Relaxed structures: Li2Se

In Li2Se, a fraction x of the Li atoms was replaced by Na. Every composition used one cell of 12 atoms with 8 of these sites, and the atoms and the lattice relaxed.

Li2Se (Fm-3m), relaxed in r2SCAN (GPAW):
{"group": "Fm-3m", "cell": {"a": 6.009}, "sites": [["Li", "8c", 0.25, 0.25, 0.25], ["Se", "4a", 0, 0, 0]]}

NaLi7Se4 (P-43m), relaxed in LDA (SIESTA):
{"group": "P-43m", "cell": {"a": 6.011}, "sites": [["Li", "1a", 0, 0, 0], ["Li", "3c", 0, 0.5, 0.5], ["Li", "3d", 0, 0, 0.5], ["Na", "1b", 0.5, 0.5, 0.5], ["Se", "4e", 0.2409, 0.2409, 0.2409]]}

NaLiSe (F-43m), relaxed in r2SCAN (GPAW):
{"group": "F-43m", "cell": {"a": 6.459}, "sites": [["Li", "4d", 0.25, 0.25, 0.75], ["Na", "4c", 0.25, 0.25, 0.25], ["Se", "4a", 0, 0, 0]]}

NaLiSe (F-43m), relaxed in LDA (SIESTA):
{"group": "F-43m", "cell": {"a": 6.348}, "sites": [["Li", "4d", 0.25, 0.25, 0.75], ["Na", "4c", 0.25, 0.25, 0.25], ["Se", "4a", 0, 0, 0]]}

Na7LiSe4 (P-43m), relaxed in LDA (SIESTA):
{"group": "P-43m", "cell": {"a": 6.588}, "sites": [["Li", "1b", 0.5, 0.5, 0.5], ["Na", "1a", 0, 0, 0], ["Na", "3c", 0, 0.5, 0.5], ["Na", "3d", 0, 0, 0.5], ["Se", "4e", 0.257, 0.257, 0.743]]}
